Relaxed structures: Cd2SSe

Superlattices of Cd2SSe and Cd2STe were built with (10-10) interfaces. Each has n planes of Se and then n of Te, and n was varied. Each stands free: its atoms and lattice relaxed, so the two kinds of layer share one in-plane lattice. The two pure crystals are given unstrained, in the same structure.

Cd4S2TeSe (Pm), 1 + 1 superlattice, relaxed in PBEsol (VASP):
{"group": "Pm", "cell": {"a": 7.011, "b": 4.287, "c": 7.413, "beta": 90.01}, "sites": [["Cd", "1a", 0.0206, 0, 0.6536], ["Cd", "1a", 0.4699, 0, 0.999], ["Cd", "1b", 0.0193, 0.5, 0.1808], ["Cd", "1b", 0.4951, 0.5, 0.5], ["S", "1a", 0.3814, 0, 0.6612], ["S", "1b", 0.3786, 0.5, 0.1709], ["Se", "1b", 0.8741, 0.5, 0.5038], ["Te", "1a", 0.869, 0, 0.9974]]}

Cd4S2TeSe (Pm), 2 + 2 superlattice, relaxed in PBEsol (VASP):
{"group": "Pm", "cell": {"a": 7.011, "b": 4.287, "c": 14.82, "beta": 90.02}, "sites": [["Cd", "1a", 0.0191, 0, 0.3465], ["Cd", "1a", 0.0207, 0, 0.8207], ["Cd", "1a", 0.47, 0, 0.9976], ["Cd", "1a", 0.4954, 0, 0.5018], ["Cd", "1b", 0.0196, 0.5, 0.084], ["Cd", "1b", 0.0205, 0.5, 0.5831], ["Cd", "1b", 0.4689, 0.5, 0.2518], ["Cd", "1b", 0.4959, 0.5, 0.7479], ["S", "1a", 0.3778, 0, 0.3377], ["S", "1a", 0.3816, 0, 0.8283], ["S", "1b", 0.3778, 0.5, 0.0835], ["S", "1b", 0.3827, 0.5, 0.5824], ["Se", "1a", 0.8745, 0, 0.5082], ["Se", "1b", 0.8753, 0.5, 0.7454], ["Te", "1a", 0.8686, 0, 0.9926], ["Te", "1b", 0.8676, 0.5, 0.2551]]}
